Relaxed structures: U2AsN2

One point defect at a time was put into U2AsN2: N vacancy; As vacancy; U vacancy. The perfect cell has 30 atoms. In each cell the atoms and the lattice relaxed.

A neutral N vacancy in U2AsN2 (P-3m1), 30-atom cell, spin-polarized, relaxed in PBEsol:
{"group": "P31m", "cell": {"a": 6.539, "c": 13.288}, "sites": [["As", "3c", 0, 0.6632, 0.0007], ["As", "3c", 0, 0.6694, 0.5004], ["N", "1a", 0, 0, 0.1886], ["N", "2b", "1/3", "2/3", 0.1882], ["N", "2b", "1/3", "2/3", 0.6867], ["N", "3c", 0, 0.3212, 0.8086], ["N", "3c", 0, 0.3339, 0.3131], ["U", "1a", 0, 0, 0.3575], ["U", "1a", 0, 0, 0.8653], ["U", "2b", "1/3", "2/3", 0.3563], ["U", "2b", "1/3", "2/3", 0.8547], ["U", "3c", 0, 0.3328, 0.1451], ["U", "3c", 0, 0.344, 0.6419]]}

A neutral As vacancy in U2AsN2 (P-3m1), 30-atom cell, spin-polarized, relaxed in PBEsol:
{"group": "P-31m", "cell": {"a": 6.538, "c": 13.359}, "sites": [["As", "1b", 0, 0, 0.5], ["As", "2c", "1/3", "2/3", 0], ["As", "2d", "1/3", "2/3", 0.5], ["N", "6k", 0, 0.3318, 0.1862], ["N", "6k", 0, 0.3353, 0.6867], ["U", "6k", 0, 0.3324, 0.3567], ["U", "6k", 0, 0.3411, 0.8531]]}

A neutral As vacancy in U2AsN2 (P-3m1), 30-atom cell, spin-polarized, relaxed in r2SCAN:
{"group": "P-31m", "cell": {"a": 6.654, "c": 13.676}, "sites": [["As", "1b", 0, 0, 0.5], ["As", "2c", "1/3", "2/3", 0], ["As", "2d", "1/3", "2/3", 0.5], ["N", "6k", 0, 0.3317, 0.8138], ["N", "6k", 0, 0.3367, 0.3144], ["U", "6k", 0, 0.3321, 0.6446], ["U", "6k", 0, 0.341, 0.1486]]}

A neutral U vacancy in U2AsN2 (P-3m1), 30-atom cell, spin-polarized, relaxed in PBEsol:
{"group": "P31m", "cell": {"a": 6.529, "c": 13.229}, "sites": [["As", "3c", 0, 0.3325, 0.4993], ["As", "3c", 0, 0.3356, 0.9985], ["N", "1a", 0, 0, 0.3131], ["N", "1a", 0, 0, 0.8279], ["N", "2b", "1/3", "2/3", 0.3119], ["N", "2b", "1/3", "2/3", 0.8153], ["N", "3c", 0, 0.6199, 0.6906], ["N", "3c", 0, 0.6674, 0.1865], ["U", "1a", 0, 0, 0.1431], ["U", "2b", "1/3", "2/3", 0.1437], ["U", "2b", "1/3", "2/3", 0.6409], ["U", "3c", 0, 0.6677, 0.3566], ["U", "3c", 0, 0.6701, 0.8513]]}

A neutral U vacancy in U2AsN2 (P-3m1), 30-atom cell, spin-polarized, relaxed in r2SCAN:
{"group": "P31m", "cell": {"a": 6.622, "c": 13.484}, "sites": [["As", "3c", 0, 0.663, 0.4981], ["As", "3c", 0, 0.6644, 0.0023], ["N", "1a", 0, 0, 0.1749], ["N", "1a", 0, 0, 0.6841], ["N", "2b", "1/3", "2/3", 0.1865], ["N", "2b", "1/3", "2/3", 0.6871], ["N", "3c", 0, 0.3318, 0.8133], ["N", "3c", 0, 0.3871, 0.3106], ["U", "1a", 0, 0, 0.8552], ["U", "2b", "1/3", "2/3", 0.358], ["U", "2b", "1/3", "2/3", 0.8552], ["U", "3c", 0, 0.3285, 0.1507], ["U", "3c", 0, 0.3318, 0.6438]]}
